Relaxed structures: TiSi2

In TiSi2, one Ti atom in 12 was replaced by Ce, Gd or Er. All runs used one cell of 36 atoms, in which the atoms and the lattice relaxed.

TiSi2 (Fddd), relaxed in PBEsol:
{"group": "Fddd", "origin": 2, "cell": {"a": 4.758, "b": 8.173, "c": 8.507}, "sites": [["Si", "16f", 0.125, 0.2888, 0.125], ["Ti", "8b", 0.125, 0.125, 0.625]]}

Ce substituting for Ti in TiSi2 (Fddd), 1 in 12, relaxed in PBEsol:
{"group": "C222", "cell": {"a": 8.636, "b": 14.452, "c": 8.255}, "sites": [["Ce", "2c", 0, 0.5, 0.5], ["Si", "4i", 0, 0, 0.3361], ["Si", "4j", 0, 0.5, 0.1484], ["Si", "4k", 0.25, 0.25, 0.5827], ["Si", "4k", 0.25, 0.25, 0.9086], ["Si", "8l", 0.0015, 0.1651, 0.8366], ["Si", "8l", 0.0031, 0.3262, 0.6711], ["Si", "8l", 0.2368, 0.086, 0.4102], ["Si", "8l", 0.2493, 0.416, 0.0846], ["Ti", "2a", 0, 0, 0], ["Ti", "4g", 0, 0.3319, 0], ["Ti", "4h", 0, 0.1677, 0.5], ["Ti", "4k", 0.25, 0.25, 0.2459], ["Ti", "8l", 0.2499, 0.0832, 0.7494]]}

Ce substituting for Ti in TiSi2 (Fddd), 1 in 12, relaxed in r2SCAN:
{"group": "C222", "cell": {"a": 8.662, "b": 14.522, "c": 8.32}, "sites": [["Ce", "2c", 0, 0.5, 0.5], ["Si", "4i", 0, 0, 0.3371], ["Si", "4j", 0, 0.5, 0.1467], ["Si", "4k", 0.25, 0.25, 0.5838], ["Si", "4k", 0.25, 0.25, 0.9072], ["Si", "8l", 0.0016, 0.1652, 0.8381], ["Si", "8l", 0.0044, 0.3255, 0.6714], ["Si", "8l", 0.2362, 0.086, 0.4088], ["Si", "8l", 0.2491, 0.4161, 0.0862], ["Ti", "2a", 0, 0, 0], ["Ti", "4g", 0, 0.3319, 0], ["Ti", "4h", 0, 0.1675, 0.5], ["Ti", "4k", 0.25, 0.25, 0.246], ["Ti", "8l", 0.2497, 0.0832, 0.7501]]}

Gd substituting for Ti in TiSi2 (Fddd), 1 in 12, spin-polarized, relaxed in PBEsol:
{"group": "C222", "cell": {"a": 8.601, "b": 14.423, "c": 8.253}, "sites": [["Gd", "2c", 0, 0.5, 0.5], ["Si", "4i", 0, 0, 0.3365], ["Si", "4j", 0, 0.5, 0.1519], ["Si", "4k", 0.25, 0.25, 0.5832], ["Si", "4k", 0.25, 0.25, 0.9102], ["Si", "8l", 0.001, 0.1656, 0.8365], ["Si", "8l", 0.0022, 0.3279, 0.6697], ["Si", "8l", 0.2394, 0.0861, 0.4095], ["Si", "8l", 0.249, 0.4163, 0.0851], ["Ti", "2a", 0, 0, 0], ["Ti", "4g", 0, 0.3322, 0], ["Ti", "4h", 0, 0.1673, 0.5], ["Ti", "4k", 0.25, 0.25, 0.2466], ["Ti", "8l", 0.2495, 0.0835, 0.7505]]}

Gd substituting for Ti in TiSi2 (Fddd), 1 in 12, spin-polarized, relaxed in r2SCAN:
{"group": "C222", "cell": {"a": 8.632, "b": 14.497, "c": 8.312}, "sites": [["Gd", "2c", 0, 0.5, 0.5], ["Si", "4i", 0, 0, 0.3378], ["Si", "4j", 0, 0.5, 0.1497], ["Si", "4k", 0.25, 0.25, 0.5842], ["Si", "4k", 0.25, 0.25, 0.9087], ["Si", "8l", 0.0013, 0.1656, 0.8379], ["Si", "8l", 0.0031, 0.3269, 0.6698], ["Si", "8l", 0.2385, 0.0864, 0.4075], ["Si", "8l", 0.2489, 0.4164, 0.0866], ["Ti", "2a", 0, 0, 0], ["Ti", "4g", 0, 0.3322, 0], ["Ti", "4h", 0, 0.1673, 0.5], ["Ti", "4k", 0.25, 0.25, 0.2465], ["Ti", "8l", 0.2494, 0.0834, 0.7508]]}

Er substituting for Ti in TiSi2 (Fddd), 1 in 12, spin-polarized, relaxed in PBEsol:
{"group": "C222", "cell": {"a": 8.578, "b": 14.393, "c": 8.236}, "sites": [["Er", "2c", 0, 0.5, 0.5], ["Si", "4i", 0, 0, 0.3365], ["Si", "4j", 0, 0.5, 0.1545], ["Si", "4k", 0.25, 0.25, 0.5843], ["Si", "4k", 0.25, 0.25, 0.9108], ["Si", "8l", 0.0009, 0.1659, 0.8362], ["Si", "8l", 0.0013, 0.3294, 0.6675], ["Si", "8l", 0.2416, 0.0853, 0.411], ["Si", "8l", 0.249, 0.4163, 0.0851], ["Ti", "2a", 0, 0, 0], ["Ti", "4g", 0, 0.3323, 0], ["Ti", "4h", 0, 0.1672, 0.5], ["Ti", "4k", 0.25, 0.25, 0.2473], ["Ti", "8l", 0.2497, 0.0834, 0.7498]]}

Er substituting for Ti in TiSi2 (Fddd), 1 in 12, spin-polarized, relaxed in r2SCAN:
{"group": "C222", "cell": {"a": 8.604, "b": 14.464, "c": 8.291}, "sites": [["Er", "2c", 0, 0.5, 0.5], ["Si", "4i", 0, 0, 0.3378], ["Si", "4j", 0, 0.5, 0.1524], ["Si", "4k", 0.25, 0.25, 0.5852], ["Si", "4k", 0.25, 0.25, 0.9094], ["Si", "8l", 0.0011, 0.1658, 0.8376], ["Si", "8l", 0.0019, 0.3286, 0.6675], ["Si", "8l", 0.2411, 0.0858, 0.409], ["Si", "8l", 0.2491, 0.4164, 0.0865], ["Ti", "2a", 0, 0, 0], ["Ti", "4g", 0, 0.3324, 0], ["Ti", "4h", 0, 0.1672, 0.5], ["Ti", "4k", 0.25, 0.25, 0.2471], ["Ti", "8l", 0.2498, 0.0834, 0.7501]]}
